Relaxed structures: PbSiO3

Shear strain was applied to PbSiO3 between [001] and [110]. The strain is the decrease of the right angle between them, in hundredths of a radian. Indices refer to the conventional cell of the ordered crystal (Pm-3m). Only the atoms relaxed in the strained cells.

PbSiO3 (Pm-3m), +2.25% shear strain between [001] and [110], relaxed in PBEsol (GPAW):
{"group": "C2/m", "cell": {"a": 5.249, "b": 5.249, "c": 3.712, "beta": 91.29}, "sites": [["O", "2d", 0, 0.5, 0.5], ["O", "4e", 0.25, 0.25, 0], ["Pb", "2c", 0, 0, 0.5], ["Si", "2b", 0, 0.5, 0]]}

PbSiO3 (Pm-3m), +4.5% shear strain between [001] and [110], relaxed in PBEsol (GPAW):
{"group": "C2/m", "cell": {"a": 5.25, "b": 5.249, "c": 3.712, "beta": 92.58}, "sites": [["O", "2a", 0, 0, 0], ["O", "4f", 0.25, 0.25, 0.5], ["Pb", "2b", 0, 0.5, 0], ["Si", "2c", 0, 0, 0.5]]}

PbSiO3 (Pm-3m), +6.75% shear strain between [001] and [110], relaxed in PBEsol (GPAW):
{"group": "C2/m", "cell": {"a": 5.252, "b": 5.249, "c": 3.714, "beta": 93.87}, "sites": [["O", "2a", 0, 0, 0], ["O", "4f", 0.25, 0.25, 0.5], ["Pb", "2b", 0, 0.5, 0], ["Si", "2c", 0, 0, 0.5]]}
